Relaxed structures: Ru3Ga2Al

Films of Ru3Ga2Al with (100) faces were cut to different thicknesses. Each has the bulk's composition, and bare surfaces. Indices refer to the conventional cell of the ordered crystal (Cmmm). On the cubic axes of the simpler crystal in which Al and Ga aren't told apart, (100) is of the type {110}. The in-plane lattice was held at the bulk's, and all atoms relaxed.

Ru3Ga2Al (Cmmm), relaxed in PBEsol:
{"group": "Cmmm", "cell": {"a": 4.215, "b": 12.653, "c": 2.99}, "sites": [["Al", "2c", 0, 0.5, 0.5], ["Ga", "4j", 0, 0.1648, 0.5], ["Ru", "2a", 0, 0, 0], ["Ru", "4i", 0, 0.3321, 0]]}

The (100) surface of Ru3Ga2Al (Cmmm), 4.2 Å film, relaxed in r2SCAN:
12
Lattice="2.9979 0 0 0 12.6892 0 0 0 15.1082" pbc="T T F"
Ga 1.499 4.31 6.068
Ga 1.499 8.379 6.068
Ru 0 6.345 6.297
Ru 0 2.302 6.74
Ru 0 10.387 6.74
Al 1.499 0 6.837
Al 1.499 6.345 8.271
Ru 0 4.043 8.368
Ru 0 8.647 8.368
Ru 0 0 8.811
Ga 1.499 2.034 9.04
Ga 1.499 10.655 9.04

The (100) surface of Ru3Ga2Al (Cmmm), 4.2 Å film, relaxed in PBEsol:
12
Lattice="2.9899 0 0 0 12.6527 0 0 0 15.1082" pbc="T T F"
Ga 1.495 4.303 6.081
Ga 1.495 8.349 6.081
Ru 0 6.326 6.378
Ru 0 2.288 6.742
Ru 0 10.364 6.742
Al 1.495 0 6.751
Ru 0 4.038 8.366
Al 1.495 6.326 8.357
Ru 0 8.615 8.366
Ru 0 0 8.73
Ga 1.495 2.023 9.027
Ga 1.495 10.63 9.027

The (100) surface of Ru3Ga2Al (Cmmm), 6.3 Å film, relaxed in r2SCAN:
18
Lattice="2.9979 0 0 0 12.6892 0 0 0 17.2165" pbc="T T F"
Al 1.499 0 6.522
Ru 0 2.141 6.548
Ga 1.499 4.248 6.451
Ga 1.499 8.442 6.451
Ru 0 10.548 6.548
Ru 0 6.345 6.554
Ru 0 0 8.608
Ga 1.499 2.096 8.608
Ru 0 4.221 8.608
Al 1.499 6.345 8.608
Ru 0 8.468 8.608
Ga 1.499 10.594 8.608
Al 1.499 0 10.694
Ru 0 2.141 10.668
Ru 0 6.345 10.663
Ru 0 10.548 10.668
Ga 1.499 4.248 10.765
Ga 1.499 8.442 10.765

The (100) surface of Ru3Ga2Al (Cmmm), 6.3 Å film, relaxed in PBEsol:
18
Lattice="2.9899 0 0 0 12.6527 0 0 0 17.2165" pbc="T T F"
Ga 1.495 4.235 6.429
Ga 1.495 8.418 6.429
Al 1.495 0 6.5
Ru 0 2.14 6.573
Ru 0 6.326 6.576
Ru 0 10.512 6.573
Ru 0 0 8.608
Ga 1.495 2.091 8.608
Ru 0 4.212 8.608
Al 1.495 6.326 8.608
Ru 0 8.441 8.608
Ga 1.495 10.562 8.608
Ru 0 2.14 10.644
Ru 0 6.326 10.641
Ru 0 10.512 10.644
Al 1.495 0 10.716
Ga 1.495 4.235 10.787
Ga 1.495 8.418 10.787

The (100) surface of Ru3Ga2Al (Cmmm), 8.4 Å film, relaxed in r2SCAN:
24
Lattice="2.9979 0 0 0 12.6892 0 0 0 19.3247" pbc="T T F"
Ga 1.499 4.253 6.421
Ga 1.499 8.436 6.421
Al 1.499 0 6.528
Ru 0 6.345 6.517
Ru 0 2.14 6.56
Ru 0 10.549 6.56
Ru 0 0 8.644
Ga 1.499 2.09 8.634
Ru 0 4.212 8.606
Al 1.499 6.345 8.581
Ru 0 8.477 8.606
Ga 1.499 10.599 8.634
Al 1.499 0 10.744
Ru 0 2.132 10.719
Ga 1.499 4.255 10.691
Ru 0 6.345 10.681
Ga 1.499 8.435 10.691
Ru 0 10.557 10.719
Ru 0 0 12.808
Ru 0 4.205 12.765
Al 1.499 6.345 12.797
Ru 0 8.484 12.765
Ga 1.499 2.091 12.903
Ga 1.499 10.598 12.903

The (100) surface of Ru3Ga2Al (Cmmm), 8.4 Å film, relaxed in PBEsol:
24
Lattice="2.9899 0 0 0 12.6527 0 0 0 19.3247" pbc="T T F"
Ga 1.495 4.241 6.399
Ga 1.495 8.412 6.399
Al 1.495 0 6.498
Ru 0 6.326 6.55
Ru 0 2.139 6.59
Ru 0 10.514 6.59
Ru 0 0 8.631
Ga 1.495 2.085 8.647
Ru 0 4.2 8.602
Al 1.495 6.326 8.603
Ru 0 8.453 8.602
Ga 1.495 10.568 8.647
Al 1.495 0 10.722
Ru 0 2.126 10.723
Ga 1.495 4.242 10.678
Ru 0 6.326 10.693
Ga 1.495 8.411 10.678
Ru 0 10.526 10.723
Ru 0 4.187 12.735
Ru 0 8.466 12.735
Ru 0 0 12.775
Al 1.495 6.326 12.827
Ga 1.495 2.085 12.926
Ga 1.495 10.568 12.926
